Relaxed structures: Sr2PdAl

In Sr2PdAl, every Pd atom was replaced by Co or Rh. Each began in the structure of Sr2PdAl, and the atoms and the lattice relaxed within its symmetry.

Sr2PdAl (R3m), relaxed in PBEsol (our DFT code):
{"group": "R3m", "cell": {"a": 4.357, "c": 24.18}, "sites": [["Al", "3a", 0, 0, 0.2455], ["Pd", "3a", 0, 0, 0.579], ["Sr", "3a", 0, 0, 0], ["Sr", "3a", 0, 0, 0.8243]]}

Sr2PdAl (R3m), relaxed in N12 (VASP):
{"group": "R3m", "cell": {"a": 4.346, "c": 24.073}, "sites": [["Al", "3a", 0, 0, 0.2456], ["Pd", "3a", 0, 0, 0.5789], ["Sr", "3a", 0, 0, 0.0014], ["Sr", "3a", 0, 0, 0.8229]]}

Sr2PdAl (R3m), relaxed in HSE06 (our DFT code):
{"group": "R3m", "cell": {"a": 4.387, "c": 25.087}, "sites": [["Al", "3a", 0, 0, 0.2455], ["Pd", "3a", 0, 0, 0.579], ["Sr", "3a", 0, 0, 0.8249], ["Sr", "3a", 0, 0, 0.9995]]}

Sr2PdAl (R3m), relaxed in LDA (SIESTA):
{"group": "R3m", "cell": {"a": 4.315, "c": 23.199}, "sites": [["Al", "3a", 0, 0, 0.2451], ["Pd", "3a", 0, 0, 0.5797], ["Sr", "3a", 0, 0, 0.0013], ["Sr", "3a", 0, 0, 0.8229]]}

Sr2CoAl (R3m), relaxed in PBEsol (our DFT code):
{"group": "R3m", "cell": {"a": 4.166, "c": 24.434}, "sites": [["Al", "3a", 0, 0, 0.2455], ["Co", "3a", 0, 0, 0.5791], ["Sr", "3a", 0, 0, 0.8254], ["Sr", "3a", 0, 0, 0.9989]]}

Sr2CoAl (R3m), relaxed in N12 (VASP):
{"group": "R3m", "cell": {"a": 4.128, "c": 24.605}, "sites": [["Al", "3a", 0, 0, 0.2455], ["Co", "3a", 0, 0, 0.579], ["Sr", "3a", 0, 0, 0.0006], ["Sr", "3a", 0, 0, 0.8238]]}

Sr2CoAl (R3m), relaxed in HSE06 (our DFT code):
{"group": "R3m", "cell": {"a": 4.163, "c": 25.255}, "sites": [["Al", "3a", 0, 0, 0.7545], ["Co", "3a", 0, 0, 0.4209], ["Sr", "3a", 0, 0, 0.0008], ["Sr", "3a", 0, 0, 0.1749]]}

Sr2RhAl (R3m), relaxed in PBEsol (our DFT code):
{"group": "R3m", "cell": {"a": 4.255, "c": 24.471}, "sites": [["Al", "3a", 0, 0, 0.2454], ["Rh", "3a", 0, 0, 0.5792], ["Sr", "3a", 0, 0, 0.8248], ["Sr", "3a", 0, 0, 0.9995]]}

Sr2RhAl (R3m), relaxed in N12 (VASP):
{"group": "R3m", "cell": {"a": 4.229, "c": 24.571}, "sites": [["Al", "3a", 0, 0, 0.2455], ["Rh", "3a", 0, 0, 0.5791], ["Sr", "3a", 0, 0, 0.0012], ["Sr", "3a", 0, 0, 0.8232]]}

Sr2RhAl (R3m), relaxed in HSE06 (our DFT code):
{"group": "R3m", "cell": {"a": 4.26, "c": 25.289}, "sites": [["Al", "3a", 0, 0, 0.7545], ["Rh", "3a", 0, 0, 0.4209], ["Sr", "3a", 0, 0, 0.0003], ["Sr", "3a", 0, 0, 0.1753]]}

Sr2RhAl (R3m), relaxed in LDA (SIESTA):
{"group": "R3m", "cell": {"a": 4.216, "c": 23.521}, "sites": [["Al", "3a", 0, 0, 0.7547], ["Rh", "3a", 0, 0, 0.4206], ["Sr", "3a", 0, 0, 0.1765], ["Sr", "3a", 0, 0, 0.9993]]}

Sr2CoAl (R3m), held on the lattice of Sr2PdAl, relaxed in r2SCAN (our DFT code):
{"group": "R3m", "cell": {"a": 4.381, "c": 24.998}, "sites": [["Al", "3a", 0, 0, 0.2455], ["Co", "3a", 0, 0, 0.579], ["Sr", "3a", 0, 0, 0.829], ["Sr", "3a", 0, 0, 0.9954]]}

Sr2CoAl (R3m), held on the lattice of Sr2PdAl, relaxed in PBEsol (our DFT code):
{"group": "R3m", "cell": {"a": 4.357, "c": 24.179}, "sites": [["Al", "3a", 0, 0, 0.2455], ["Co", "3a", 0, 0, 0.579], ["Sr", "3a", 0, 0, 0.8285], ["Sr", "3a", 0, 0, 0.9958]]}

Sr2CoAl (R3m), held on the lattice of Sr2PdAl, relaxed in N12 (VASP):
{"group": "R3m", "cell": {"a": 4.346, "c": 24.072}, "sites": [["Al", "3a", 0, 0, 0.7545], ["Co", "3a", 0, 0, 0.421], ["Sr", "3a", 0, 0, 0.0019], ["Sr", "3a", 0, 0, 0.1737]]}

Sr2CoAl (R3m), held on the lattice of Sr2PdAl, relaxed in HSE06 (our DFT code):
{"group": "R3m", "cell": {"a": 4.389, "c": 25.073}, "sites": [["Al", "3a", 0, 0, 0.2455], ["Co", "3a", 0, 0, 0.5791], ["Sr", "3a", 0, 0, 0.8291], ["Sr", "3a", 0, 0, 0.9952]]}
